Triclinic Mg3MnSn2Br18 from first principles

This crystal was built from MgSnF6 (R-3) by replacing F by Br, then replacing 33.3% of the Sn by Mn in an ordered pattern.

VASP relaxed the cell in r2SCAN, with PBE PAW potentials (Mg, Mn_pv, Br, Sn_d), a 500 eV cutoff, Gaussian smearing of 0.02 eV. That geometry also served for the hybrid HSE06 (VASP).

Computing times, on virtual CPUs of a shared Intel Xeon server
Method | k-points | One run
r2SCAN (VASP) | 3×3×3 | not given
r2SCAN (GPAW) | 3×3×3 | 62 min on 8 CPUs
LAK (VASP) | 3×3×3 | not given
mBEEF (VASP) | 3×3×3 | not given
HSE06 (VASP) | 2×2×2 | not given
PBEsol+DMFT (w2dynamics) | 6×4×4 | not given
One run is the wall time to compute the 24-atom cell from scratch, at fixed geometry with those k-points, plus any analysis of its bands, orbitals and charges, which differs between methods. DMFT's k-points and times are for primitive cells, which can have fewer atoms, and one run covers its bands and all the iterations of its loop.

The formation energy's elemental references include the Br2 molecule and antiferromagnetic fcc Mn. The spins were started parallel, and another order may lie lower.

Triclinic, P-1 (No. 2), with a = 7.067 Å, b = 9.668 Å, c = 11.404 Å, α = 113.1°, β = 105.6°, γ = 95.6°
Br 2i (0.264, 0.523, 0.2052), 2i (0.057, 0.806, 0.4452), 2i (0.390, 0.142, 0.1148), 2i (0.737, 0.474, 0.1021), 2i (0.945, 0.192, 0.2249), 2i (0.391, 0.142, 0.4455), 2i (0.047, 0.785, 0.1022), 2i (0.387, 0.136, 0.7801), 2i (0.284, 0.530, 0.5599)
Mg 1a (0, 0, 0), 2i (0.339, 0.338, 0.6762)
Mn 1c (0, 1/2, 0)
Sn 2i (0.667, 0.167, 0.3349)

At 0 K, the machine-learned potential MACE-MPA-0 finds no imaginary vibration in a supercell of 48 atoms. Its r2SCAN energy of mixing from MgSnBr6 and MgMnBr6 in the R-3 structure is +4 meV/atom.

Band gap (eV): r2SCAN gives 0.54, HSE06 gives 0.92
Formation energy (eV/atom): r2SCAN gives −1.148
Spin moment per atom (μB): r2SCAN gives 0.13, HSE06 gives 0.12
Volume per atom (Å³): r2SCAN gives 27.99

In r2SCAN the valence edge is mainly Br p; the conduction edge is mainly Br p and Mn d. Dynamical mean-field theory (PBEsol+DMFT in w2dynamics; U = 6.8 eV and J = 0.76 eV on Mn d; a static U of 3 eV on Br p) describes the paramagnet at 600 K. Such results depend on U and J, and a gap is typically 0.6 eV off. The paramagnet is an insulator, whose states are 2% Mn d just below the gap and 35% just above. It has a gap of about 0.9 eV and unscreened d moments of up to 3.5 μB.